B6N5P (P-62m)

The starting structure is that of BN (P6_3/mmc), with 1/6 of the N replaced by P in one ordered arrangement.

The geometry is from rev-vdW-DF2 (Quantum ESPRESSO, 80 Ry cutoff) under symmetry constraints. Single-point runs followed with the hybrid HSE06@PBE (GPAW), r2SCAN+rVV10 (VASP) and LDA (GPAW).

Computing times, on virtual CPUs of a shared server
Method | k-points | One run
rev-vdW-DF2 (Quantum ESPRESSO) | 7×7×4 | not given
LDA (GPAW) | 7×7×4 | 98 s on 2 CPUs
r2SCAN+rVV10 (VASP) | 7×7×4 | not given
HSE06@PBE (GPAW) | 4×4×2 | 2.1 min on 2 CPUs
One run is the wall time to compute the 12-atom cell from scratch, at fixed geometry with those k-points, plus any analysis of its bands, orbitals and charges, which differs between methods.

A machine-learned potential finds that this structure, once disturbed, distorts and gains at least 104 meV per atom. The formation energy's elemental references include orthorhombic P.

data_B6N5P
_symmetry_space_group_name_H-M 'P-62m'
_symmetry_Int_Tables_number 189
_cell_length_a 4.573
_cell_length_b 4.573
_cell_length_c 6.66
_cell_angle_alpha 90
_cell_angle_beta 90
_cell_angle_gamma 120
loop_
_atom_site_label
_atom_site_fract_x
_atom_site_fract_y
_atom_site_fract_z
B1 0 0.6667 0
B2 0 0.6171 0.5
N1 0 0.3341 0
N2 0.3333 0.6667 0.5
P1 0 0 0.5

Band gap (eV): rev-vdW-DF2 gives 1.12, HSE06@PBE gives 1.89, r2SCAN+rVV10 gives 1.49, LDA gives 0.96
Formation energy (eV/atom): rev-vdW-DF2 gives −0.883
Volume per atom (Å³): rev-vdW-DF2 gives 10.05

In rev-vdW-DF2 the gap is direct; the valence edge is mainly P p and N p; the conduction edge is mainly B p.